Relaxed structures: ZrV2Te4

In ZrV2Te4, every Zr atom was replaced by Cr, Mn or Sn. Each began in the structure of ZrV2Te4, and the atoms and the lattice relaxed within its symmetry.

ZrV2Te4 (C2/m), spin-polarized, relaxed in PBEsol (GPAW):
{"group": "C2/m", "cell": {"a": 14.262, "b": 3.843, "c": 6.896, "beta": 118.39}, "sites": [["Te", "4i", 0.1149, 0, 0.4675], ["Te", "4i", 0.1431, 0.5, 0.9654], ["V", "4i", 0.2478, 0, 0.2945], ["Zr", "2a", 0, 0, 0]]}

CrV2Te4 (Cm), spin-polarized, relaxed in PBEsol (GPAW):
{"group": "Cm", "cell": {"a": 13.816, "b": 3.621, "c": 6.583, "beta": 116.44}, "sites": [["Cr", "2a", 0, 0, 0.0001], ["Te", "2a", 0.1035, 0, 0.4482], ["Te", "2a", 0.141, 0.5, 0.9733], ["Te", "2a", 0.359, 0, 0.0266], ["Te", "2a", 0.3965, 0.5, 0.5519], ["V", "2a", 0.2456, 0.5, 0.6853], ["V", "2a", 0.2544, 0, 0.3146]]}
